Cubic TaNbCo4 from first principles

The starting structure is that of TaCo2 (Fd-3m), with 1/2 of the Ta replaced by Nb in one ordered arrangement.

Method
The geometry is from PBEsol (VASP, 500 eV cutoff) under symmetry constraints. Single-point runs followed with PBE (GPAW). Values from the machine-learned potential MACE-MPA-0 follow a separate relaxation.

Computing times, on virtual CPUs of a shared server
Method | k-points | One run
PBEsol (VASP) | 10×10×10 | not given
PBE (GPAW) | 10×10×10 | 4.4 min on 2 CPUs
MACE-MPA-0 | n/a | under 1 s on 1 CPU
One run is the wall time to compute the 6-atom cell from scratch, at fixed geometry with those k-points, plus any analysis of its bands, orbitals and charges, which differs between methods.

The density of states is a broadened average over interpolated bands, and can be 20% or more from the value at the Fermi level itself. The spins were started parallel, and another order may lie lower.

Structure
The crystal is cubic (F-43m). Its primitive cell in POSCAR format:
TaNbCo4
1.0
-3.3188 -3.3188 0
-3.3188 0 -3.3188
0 -3.3188 -3.3188
Co Nb Ta
4 1 1
Direct
0.6252 0.6252 0.1243
0.6252 0.6252 0.6252
0.1243 0.6252 0.6252
0.6252 0.1243 0.6252
0.25 0.25 0.25
0 0 0

Properties
Property | PBEsol | MACE-MPA-0 | PBE
Formation energy (eV/atom) | −0.230 | −0.195 | n/a
Spin moment per atom (μB) | 0.09 | n/a | 0.00
Volume per atom (Å³) | 12.18 | 12.76 | n/a
Bulk modulus (GPa) | n/a | 240 | n/a
Density of states at E_F (states/eV per atom) | 1.50 | n/a | 1.51

It has no band gap in PBEsol, and the states at the Fermi level are mainly Co d. With 14×14×14 k-points in place of 10×10×10, PBEsol gives a spin moment per atom of 0.01 μB.

Stability
At 0 K, MACE-MPA-0 finds no imaginary vibration in a supercell of 48 atoms.